Relaxed structures: Lu2MnSe4

In Lu2MnSe4, one Lu atom in 8 was replaced by Ti or Hf. All runs used one cell of 28 atoms, in which the atoms and the lattice relaxed.

Lu2MnSe4 (I41/amd), spin-polarized, relaxed in r2SCAN:
{"group": "I4_1/amd", "origin": 2, "cell": {"a": 8.065, "c": 11.399}, "sites": [["Lu", "8d", 0, 0, 0.5], ["Mn", "4a", 0, 0.25, 0.875], ["Se", "16h", 0, 0.0092, 0.2545]]}

Ti substituting for Lu in Lu2MnSe4 (I41/amd), 1 in 8, spin-polarized, relaxed in PBEsol (doubtful):
{"group": "P2/m", "cell": {"a": 7.884, "b": 7.931, "c": 11.154, "beta": 90.48}, "sites": [["Lu", "1a", 0, 0, 0], ["Lu", "1f", 0, 0.5, 0.5], ["Lu", "1h", 0.5, 0.5, 0.5], ["Lu", "4o", 0.2542, 0.2487, 0.7538], ["Mn", "2m", 0.2521, 0, 0.3733], ["Mn", "2n", 0.2486, 0.5, 0.1206], ["Se", "2m", 0.0089, 0, 0.753], ["Se", "2m", 0.4988, 0, 0.234], ["Se", "2n", 0.0088, 0.5, 0.7503], ["Se", "2n", 0.4964, 0.5, 0.7478], ["Se", "4o", 0.2505, 0.2545, 0.5047], ["Se", "4o", 0.2634, 0.2336, 0.0016], ["Ti", "1d", 0.5, 0, 0]]}

Ti substituting for Lu in Lu2MnSe4 (I41/amd), 1 in 8, spin-polarized, relaxed in r2SCAN:
{"group": "P2/m", "cell": {"a": 8.003, "b": 8.04, "c": 11.317, "beta": 90.39}, "sites": [["Lu", "1a", 0, 0, 0], ["Lu", "1f", 0, 0.5, 0.5], ["Lu", "1h", 0.5, 0.5, 0.5], ["Lu", "4o", 0.2537, 0.2488, 0.7533], ["Mn", "2m", 0.2518, 0, 0.373], ["Mn", "2n", 0.2497, 0.5, 0.1214], ["Se", "2m", 0.0113, 0, 0.7543], ["Se", "2m", 0.4976, 0, 0.7655], ["Se", "2n", 0.011, 0.5, 0.7487], ["Se", "2n", 0.4931, 0.5, 0.7461], ["Se", "4o", 0.2505, 0.2572, 0.5055], ["Se", "4o", 0.2613, 0.2328, 0.9995], ["Ti", "1d", 0.5, 0, 0]]}

Hf substituting for Lu in Lu2MnSe4 (I41/amd), 1 in 8, spin-polarized, relaxed in r2SCAN:
{"group": "P2/m", "cell": {"a": 8.009, "b": 8.05, "c": 11.345, "beta": 90.41}, "sites": [["Hf", "1d", 0.5, 0, 0], ["Lu", "1a", 0, 0, 0], ["Lu", "1f", 0, 0.5, 0.5], ["Lu", "1h", 0.5, 0.5, 0.5], ["Lu", "4o", 0.2529, 0.2481, 0.7527], ["Mn", "2m", 0.2481, 0, 0.3758], ["Mn", "2n", 0.249, 0.5, 0.126], ["Se", "2m", 0.0108, 0, 0.7551], ["Se", "2m", 0.4988, 0, 0.7613], ["Se", "2n", 0.0121, 0.5, 0.7477], ["Se", "2n", 0.4918, 0.5, 0.7458], ["Se", "4o", 0.2504, 0.2578, 0.5058], ["Se", "4o", 0.2581, 0.2368, 0.9994]]}
